Relaxed structures: HfZrNi2Si4

Biaxial strain was applied to HfZrNi2Si4 in the (001) plane. Positive strain is tensile. Indices refer to the conventional cell of the ordered crystal (Pm). The atoms and the rest of the lattice relaxed, so that the only stress is the imposed one.

HfZrNi2Si4 (Pm), -3% biaxial strain in the (001) plane, relaxed in LDA (VASP):
{"group": "Pm", "cell": {"a": 4.969, "b": 3.702, "c": 5.795, "beta": 90.1}, "sites": [["Hf", "1a", 0.6321, 0, 0.3323], ["Ni", "1a", 0.8687, 0, 0.8509], ["Ni", "1b", 0.3722, 0.5, 0.6473], ["Si", "1a", 0.1438, 0, 0.5014], ["Si", "1a", 0.3541, 0, 0.8917], ["Si", "1b", 0.6436, 0.5, 0], ["Si", "1b", 0.8531, 0.5, 0.6078], ["Zr", "1b", 0.1324, 0.5, 0.1686]]}

HfZrNi2Si4 (Pm), -1.5% biaxial strain in the (001) plane, relaxed in LDA (VASP):
{"group": "Pm", "cell": {"a": 5.045, "b": 3.759, "c": 5.692, "beta": 90.07}, "sites": [["Hf", "1a", 0.6328, 0, 0.3378], ["Ni", "1a", 0.8646, 0, 0.851], ["Ni", "1b", 0.3691, 0.5, 0.6471], ["Si", "1a", 0.1429, 0, 0.499], ["Si", "1a", 0.3584, 0, 0.8893], ["Si", "1b", 0.6428, 0.5, 0.0028], ["Si", "1b", 0.8563, 0.5, 0.6102], ["Zr", "1b", 0.133, 0.5, 0.1628]]}

HfZrNi2Si4 (Pm), +1.5% biaxial strain in the (001) plane, relaxed in LDA (VASP):
{"group": "Pm", "cell": {"a": 5.199, "b": 3.873, "c": 5.501, "beta": 90.05}, "sites": [["Hf", "1a", 0.6342, 0, 0.3483], ["Ni", "1a", 0.8508, 0, 0.8512], ["Ni", "1b", 0.3598, 0.5, 0.6463], ["Si", "1a", 0.1412, 0, 0.4951], ["Si", "1a", 0.3715, 0, 0.8847], ["Si", "1b", 0.6412, 0.5, 0.0079], ["Si", "1b", 0.8669, 0.5, 0.6146], ["Zr", "1b", 0.1345, 0.5, 0.1518]]}

HfZrNi2Si4 (Pm), +3% biaxial strain in the (001) plane, relaxed in LDA (VASP):
{"group": "Pm", "cell": {"a": 5.276, "b": 3.931, "c": 5.408, "beta": 90.08}, "sites": [["Hf", "1a", 0.6343, 0, 0.3529], ["Ni", "1a", 0.8428, 0, 0.8516], ["Ni", "1b", 0.3537, 0.5, 0.6454], ["Si", "1a", 0.1402, 0, 0.4943], ["Si", "1a", 0.3794, 0, 0.8828], ["Si", "1b", 0.6402, 0.5, 0.0093], ["Si", "1b", 0.8747, 0.5, 0.6166], ["Zr", "1b", 0.1346, 0.5, 0.1471]]}

HfZrNi2Si4 (Pm), +3% biaxial strain in the (001) plane, other dimensions held, relaxed in LDA (VASP):
{"group": "Pm", "cell": {"a": 5.276, "b": 3.931, "c": 5.595, "beta": 90.05}, "sites": [["Hf", "1a", 0.6373, 0, 0.3489], ["Ni", "1a", 0.8436, 0, 0.849], ["Ni", "1b", 0.3539, 0.5, 0.6481], ["Si", "1a", 0.1438, 0, 0.4945], ["Si", "1a", 0.3727, 0, 0.8835], ["Si", "1b", 0.6436, 0.5, 0.0088], ["Si", "1b", 0.8678, 0.5, 0.6157], ["Zr", "1b", 0.1373, 0.5, 0.1514]]}
